Relaxed structures: Ba3AlAs3

One point defect at a time was put into Ba3AlAs3: As-on-Al antisite; As vacancy (next to 1 Al); Li interstitial. The perfect cell has 28 atoms. Its lattice was held, and the atoms relaxed.

A neutral As-on-Al antisite in Ba3AlAs3 (Cmce), 28-atom cell, relaxed in PBE (GPAW):
28
Lattice="-6.9398 0 0 3.4699 0 -10.0477 0 -13.4411 0" pbc="T T T"
As 2.078 -12.126 -10.045
Ba -1.18 -11.422 -10.044
As -1.415 -8.055 -9.96
As 1.415 -5.386 -9.96
Ba 1.18 -2.019 -10.044
As -2.078 -1.315 -10.045
Al -3.47 0 -8.378
Al 0 -6.721 -8.315
As -2.13 -11.873 -6.903
As 1.342 -8.31 -6.892
As -1.342 -5.131 -6.892
As 2.13 -1.568 -6.903
Ba 1.302 -11.69 -6.51
Ba -2.182 -8.494 -6.519
Ba 2.182 -4.947 -6.519
Ba -1.302 -1.752 -6.51
Ba -2.155 -11.73 -3.548
Ba -5.627 -8.473 -3.535
Ba -1.313 -4.968 -3.535
Ba -4.785 -1.711 -3.548
As -2.035 -8.388 -3.242
As -4.904 -5.053 -3.242
As -5.604 -11.856 -3.14
As -1.336 -1.585 -3.14
As -3.47 -6.721 -1.734
Al 0 0 -1.659
Ba -1.197 -8.752 0
Ba -5.743 -4.689 0

A neutral As vacancy (next to 1 Al) in Ba3AlAs3 (Cmce), 28-atom cell, spin-polarized, relaxed in PBE (GPAW):
27
Lattice="-6.9398 0 0 3.4699 0 -10.0477 0 -13.4411 0" pbc="T T T"
As 2.1 -12.121 -10.029
Ba 1.189 -2.016 -10.043
As -2.068 -1.339 -10.033
Al -0.049 -6.726 -8.384
Al -3.459 -0.022 -8.382
As -2.092 -11.882 -6.884
As 1.363 -8.299 -6.897
As 2.165 -1.65 -6.898
Ba -2.142 -8.55 -6.572
Ba 1.354 -11.683 -6.517
Ba 2.007 -5.004 -6.507
Ba -1.294 -1.604 -6.438
Ba -5.631 -8.494 -3.558
Ba -2.156 -11.66 -3.518
Ba -4.784 -1.752 -3.535
Ba -1.338 -4.909 -3.411
As -5.589 -11.879 -3.153
As -2.11 -8.234 -3.213
As -4.854 -5.132 -3.15
As -1.359 -1.563 -3.135
Al -3.483 -6.734 -1.691
Al 0.007 0 -1.663
Ba -4.639 -11.426 -0.004
Ba -1.185 -8.729 -0.022
As -4.871 -8.068 -0.047
As -2.062 -5.399 -0.022
Ba -5.73 -4.722 -0.009

A neutral Li interstitial in Ba3AlAs3 (Cmce), 28-atom cell, spin-polarized, relaxed in PBE (GPAW):
29
Lattice="-6.9398 0 0 3.4699 0 -10.0477 0 -13.4411 0" pbc="T T T"
Ba 2.227 -8.972 -9.917
Ba -2.227 -4.469 -9.917
Al 0 -6.721 -8.42
Al -3.47 0 -8.372
As -2.144 -11.825 -6.914
As 1.313 -8.313 -6.918
As -1.313 -5.128 -6.918
As 2.144 -1.616 -6.914
Ba 1.297 -11.741 -6.509
Ba -2.115 -8.466 -6.498
Ba 2.115 -4.975 -6.498
Ba -1.297 -1.7 -6.509
Ba -5.475 -8.61 -3.656
Ba -1.465 -4.831 -3.656
Ba -2.138 -11.689 -3.552
Ba -4.802 -1.752 -3.552
As -5.572 -11.891 -3.171
As -1.368 -1.55 -3.171
As -1.927 -8.198 -3.058
As -5.013 -5.243 -3.058
Al 0 0 -1.691
Al -3.47 -6.721 -1.649
Li 0 -6.721 -1.594
As -1.443 -12.209 -0.01
Ba -4.67 -11.409 -0.01
As -4.987 -7.978 -0.038
As -1.953 -5.463 -0.038
Ba -2.27 -2.032 -0.01
As -5.497 -1.233 -0.01
